Crystal record: Ag2SnTiS4 (Pmn21)

The starting structure is a calculated one from the Alexandria database (agm004852242).

How was it computed?
The geometry is from HSE06 (our DFT code, 420 eV cutoff) under symmetry constraints. Single-point runs followed with MVS (VASP). Values from r2SCAN (our DFT code) and the machine-learned potential PET-OMat-S follow a separate relaxation.

Computing times, on virtual CPUs of a shared AMD EPYC server
Method | k-points | One run
HSE06 (our DFT code) | 3×4×4 | 1.7 min on 4 CPUs
HSE06 (VASP) | 2×3×3 | not given
r2SCAN (our DFT code) | 3×4×4 | 1.8 min on 1 CPU
MVS (VASP) | 3×4×4 | not given
r2SCAN+D3(BJ) (our DFT code) | 3×4×4 | 67 s on 1 CPU
HISS (our DFT code) | 2×3×3 | 95 s on 2 CPUs
PET-OMat-S | n/a | under 1 s on 1 CPU
One run is the wall time to compute the 16-atom cell from scratch, at fixed geometry with those k-points, plus any analysis of its bands, orbitals and charges, which differs between methods. Semilocal runs correct the energies, forces and stresses of HSE06 (VASP) and HISS (our DFT code) for a coarse k-mesh, and a single run's time leaves them out.

The formation energy's elemental references include the S8 molecule. MVS is the meta-GGA “made very simple”, a forerunner of SCAN.

Where are the atoms?
Orthorhombic, Pmn21 (No. 31), with a = 9.033 Å, b = 6.726 Å, c = 6.431 Å
S 2a (0, 0.652, 0.114), 2a (0, 0.346, 0.632), 4b (0.201, 0.174, 0.107)
Ti 2a (0, 0.334, 0.993)
Ag 4b (0.250, 0.196, 0.501)
Sn 2a (0, 0.721, 0.525)

Ti has 4 S at 2.24 to 2.32 Å; Ag has 4 S at 2.58 to 2.62 Å; Sn has 4 S at 2.62 to 2.84 Å.

What does the calculation predict?
Property | Method and value
Band gap (eV) | HSE06 gives 1.84, r2SCAN gives 1.34, MVS gives 1.37
Formation energy (eV/atom) | HSE06 gives −0.667, r2SCAN gives −0.702, PET-OMat-S gives −0.586
Volume per atom (Å³) | HSE06 gives 24.42, r2SCAN gives 23.92, PET-OMat-S gives 24.79
Bulk modulus (GPa) | PET-OMat-S gives 38
Shear modulus (GPa) | PET-OMat-S gives 8
Debye temperature from elasticity (K) | PET-OMat-S gives 162
Highest TO phonon at Γ (cm⁻¹) | PET-OMat-S gives 410

In HSE06 the gap is nearly direct.

What is known of its stability?
At 0 K, PBEsol in our DFT code finds no imaginary vibration at the zone centre.